Relaxed structures: CaV2As2

Films of CaV2As2 with (11-20) faces were cut to different thicknesses. Each has the bulk's composition, and bare surfaces. Indices refer to the conventional cell of the ordered crystal (P-3m1). The in-plane lattice was held at the bulk's, and all atoms relaxed.

The (11-20) surface of CaV2As2 (P-3m1), 3.9 Å film, relaxed in PBE (GPAW):
10
Lattice="7.31 0 0 0 6.8382 0 0 0 14.9718" pbc="T T F"
As 5.316 1.336 6.109
As 1.994 5.502 6.109
Ca 0 3.419 6.69
V 2.944 0.836 6.891
V 4.366 6.002 6.891
V 4.366 2.583 8.081
V 2.944 4.255 8.081
Ca 0 0 8.282
As 1.994 2.083 8.863
As 5.316 4.756 8.863

The (11-20) surface of CaV2As2 (P-3m1), 5.9 Å film, relaxed in PBE (GPAW):
15
Lattice="7.31 0 0 0 6.8382 0 0 0 16.9437" pbc="T T F"
As 5.303 1.29 6.151
As 2.007 5.549 6.151
Ca 0 3.419 6.424
V 2.889 0.802 6.997
V 4.421 6.036 6.997
Ca 0 0 8.472
V 4.467 1.809 8.472
As 1.922 2.565 8.472
As 5.388 4.274 8.472
V 2.844 5.029 8.472
V 2.889 0.802 9.947
V 4.421 6.036 9.947
Ca 0 3.419 10.52
As 5.303 1.29 10.792
As 2.007 5.549 10.792

The (11-20) surface of CaV2As2 (P-3m1), 7.9 Å film, relaxed in PBE (GPAW):
20
Lattice="7.31 0 0 0 6.8382 0 0 0 18.9155" pbc="T T F"
As 5.284 1.343 6.231
As 2.026 5.495 6.231
Ca 0 3.419 6.443
V 2.94 0.807 7.03
V 4.37 6.032 7.03
Ca 0 0 8.293
V 4.43 2.149 8.484
As 1.84 2.44 8.496
As 5.47 4.399 8.496
V 2.88 4.69 8.484
As 5.47 0.98 10.419
V 2.88 1.271 10.432
V 4.43 5.568 10.432
As 1.84 5.859 10.419
Ca 0 3.419 10.622
V 4.37 2.613 11.885
V 2.94 4.226 11.885
Ca 0 0 12.473
As 2.026 2.076 12.685
As 5.284 4.762 12.685
